Computed properties of Hf3ZrS5Se3 (Pm)

The starting structure is that of HfS2 (P-3m1), with 1/4 of the Hf replaced by Zr and 3/8 of the S replaced by Se in one ordered arrangement.

Method
PBE+D3(BJ): plane-wave DFT (VASP), gave the structure
HSE06: hybrid DFT (VASP), at the PBE+D3(BJ) geometry
PET-OMAD-S+D3(BJ): machine-learned potential, relaxed for itself

Computing times, on virtual CPUs of a shared server
Method | k-points | One run
PBE+D3(BJ) (VASP) | 4×7×2 | not given
GLLB-SC (GPAW) | 4×7×2 | 3.4 min on 2 CPUs
HSE06 (VASP) | 2×4×1 | not given
PET-OMAD-S+D3(BJ) | n/a | under 1 s on 1 CPU
One run is the wall time to compute the 12-atom cell from scratch, at fixed geometry with those k-points, plus any analysis of its bands, orbitals and charges, which differs between methods.

The formation energy's elemental references include the S8 molecule.

Properties
Property | Method and value
Band gap (eV) | PBE+D3(BJ) gives 0.45, HSE06 gives 1.13
Formation energy (eV/atom) | PBE+D3(BJ) gives −1.556, PET-OMAD-S+D3(BJ) gives −1.562
Volume per atom (Å³) | PBE+D3(BJ) gives 22.60, PET-OMAD-S+D3(BJ) gives 21.14
Bulk modulus (GPa) | PET-OMAD-S+D3(BJ) gives 46
Harmonic-mean hole mass (m_e) | PBE+D3(BJ) gives 0.29

In PBE+D3(BJ) the gap is nearly direct; the valence edge is mainly Se p and S p; the conduction edge is mainly Hf d and Zr d.

Stability
At 0 K, PET-OMAD-S+D3(BJ) finds no imaginary vibration in a supercell of 48 atoms.

Structure
The crystal is monoclinic (Pm). Its primitive cell in extended XYZ format, in Å:
12
Lattice="6.3152 -0.0014 0 0 0 -3.6517 -0.0042 11.762 0" pbc="T T T"
S 2.101 10.402 0
S 1.047 1.51 -1.826
S 2.121 4.344 0
S 4.214 1.493 0
S 5.244 4.34 -1.826
Se 1.067 7.413 -1.826
Se 4.19 7.401 0
Se 5.259 10.219 -1.826
Zr 6.312 5.761 0
Hf 0.015 0.092 0
Hf 3.142 0.075 -1.826
Hf 3.157 5.752 -1.826

Zr has 3 S at 2.55 and 3 Se at 2.68 Å.